Relaxed structures: CdGeTeSe

In CdGeTeSe, every Ge atom was replaced by Sn or Pb. Each began in the structure of CdGeTeSe, and the atoms and the lattice relaxed within its symmetry.

CdGeTeSe (P-6m2), unstable to distortion according to a learned potential, relaxed in rev-vdW-DF2 (VASP):
{"group": "P-6m2", "cell": {"a": 4.713, "c": 14.414}, "sites": [["Cd", "2i", "2/3", "1/3", 0.1874], ["Ge", "2g", 0, 0, 0.3389], ["Se", "2i", "2/3", "1/3", 0.3728], ["Te", "2g", 0, 0, 0.1319]]}

CdSnTeSe (P-6m2), held on the lattice of CdGeTeSe, relaxed in rev-vdW-DF2 (VASP):
{"group": "P-6m2", "cell": {"a": 4.718, "c": 14.388}, "sites": [["Cd", "2i", "2/3", "1/3", 0.1875], ["Se", "2i", "2/3", "1/3", 0.3777], ["Sn", "2g", 0, 0, 0.348], ["Te", "2g", 0, 0, 0.1293]]}
